Relaxed structures: Ba2ZnIn

In Ba2ZnIn, a fraction x of the Zn atoms was replaced by Hg. Every composition used one cell of 12 atoms with 3 of these sites, and the atoms and the lattice relaxed.

Ba2ZnIn (I4/mmm), relaxed in PBEsol:
{"group": "I4/mmm", "cell": {"a": 5.786, "c": 8.21}, "sites": [["Ba", "4d", 0, 0.5, 0.25], ["In", "2b", 0, 0, 0.5], ["Zn", "2a", 0, 0, 0]]}

Ba2ZnIn (I4/mmm), relaxed in r2SCAN:
{"group": "I4/mmm", "cell": {"a": 5.915, "c": 8.387}, "sites": [["Ba", "4d", 0, 0.5, 0.25], ["In", "2b", 0, 0, 0.5], ["Zn", "2a", 0, 0, 0]]}

Ba2ZnIn (I4/mmm), relaxed in HSE06:
{"group": "I4/mmm", "cell": {"a": 5.948, "c": 8.43}, "sites": [["Ba", "4d", 0, 0.5, 0.25], ["In", "2b", 0, 0, 0.5], ["Zn", "2a", 0, 0, 0]]}

Ba6Zn2HgIn3 (Immm), relaxed in HSE06:
{"group": "Immm", "cell": {"a": 5.966, "b": 8.455, "c": 17.894}, "sites": [["Ba", "4h", 0, 0.2481, 0.5], ["Ba", "8l", 0, 0.251, 0.1671], ["Hg", "2a", 0, 0, 0], ["In", "2d", 0, 0.5, 0], ["In", "4j", 0, 0.5, 0.3327], ["Zn", "4i", 0, 0, 0.3327]]}

Ba6ZnHg2In3 (Immm), relaxed in r2SCAN:
{"group": "Immm", "cell": {"a": 5.948, "b": 8.437, "c": 17.846}, "sites": [["Ba", "4h", 0, 0.2523, 0.5], ["Ba", "8l", 0, 0.2489, 0.1661], ["Hg", "4i", 0, 0, 0.3339], ["In", "2d", 0, 0.5, 0], ["In", "4j", 0, 0.5, 0.334], ["Zn", "2a", 0, 0, 0]]}

Ba6ZnHg2In3 (Immm), relaxed in HSE06:
{"group": "Immm", "cell": {"a": 5.982, "b": 8.48, "c": 17.941}, "sites": [["Ba", "4h", 0, 0.252, 0.5], ["Ba", "8l", 0, 0.249, 0.1662], ["Hg", "4i", 0, 0, 0.3339], ["In", "2d", 0, 0.5, 0], ["In", "4j", 0, 0.5, 0.3341], ["Zn", "2a", 0, 0, 0]]}

Ba2HgIn (Immm), relaxed in PBEsol:
{"group": "Immm", "cell": {"a": 5.841, "b": 5.844, "c": 8.296}, "sites": [["Ba", "4j", 0, 0.5, 0.25], ["Hg", "2a", 0, 0, 0], ["In", "2c", 0, 0, 0.5]]}

Ba2HgIn (started in Immm), relaxed in r2SCAN:
{"group": "I4/mmm", "cell": {"a": 5.965, "c": 8.462}, "sites": [["Ba", "4d", 0, 0.5, 0.25], ["Hg", "2a", 0, 0, 0], ["In", "2b", 0, 0, 0.5]]}

Ba2HgIn (Immm), relaxed in HSE06:
{"group": "Immm", "cell": {"a": 5.996, "b": 5.997, "c": 8.507}, "sites": [["Ba", "4j", 0, 0.5, 0.25], ["Hg", "2a", 0, 0, 0], ["In", "2c", 0, 0, 0.5]]}
